Tetragonal LiAgO from first principles

This crystal was built from LiAgS (Pmmn; itself made from AgCuSe by substitution) by replacing S by O.

The geometry is from PBEsol (VASP, 520 eV cutoff) under symmetry constraints. Single-point runs followed with r2SCAN (Quantum ESPRESSO). Values from the machine-learned potential MACE-MPA-0 follow a separate relaxation.

Computing times, on virtual CPUs of a shared server
Method | k-points | One run
PBEsol (VASP) | 11×11×7 | not given
r2SCAN (Quantum ESPRESSO) | 11×11×7 | 4.4 min on 8 CPUs
MACE-MPA-0 | n/a | under 1 s on 1 CPU
One run is the wall time to compute the 6-atom cell from scratch, at fixed geometry with those k-points, plus any analysis of its bands, orbitals and charges, which differs between methods.

An atom moved by 0.9 Å as the cell relaxed, so its bonds may not be those that it was built with. The cell's proportions changed by 67% as it relaxed. The density of states is a broadened average over interpolated bands, and can be 20% or more from the value at the Fermi level itself.

Formation energy (eV/atom): PBEsol gives −0.952, MACE-MPA-0 gives −1.033
Volume per atom (Å³): PBEsol gives 11.69, MACE-MPA-0 gives 12.34
Bulk modulus (GPa): MACE-MPA-0 gives 78
Density of states within 0.4 eV of E_F (states/eV per atom): PBEsol gives 0.13, r2SCAN gives 0.08

It has no band gap in PBEsol, and the states at the Fermi level are mainly Ag d and O p.

At 0 K, MACE-MPA-0 finds no imaginary vibration in a supercell of 48 atoms.

{"space_group": "P4/mmm (No. 123)", "abc_angstrom": [2.913, 2.913, 4.132], "angles": [90, 90, 90], "sites": [["Li", "1c", 0.5, 0.5, 0], ["O", "1a", 0, 0, 0], ["Ag", "1b", 0, 0, 0.5]]}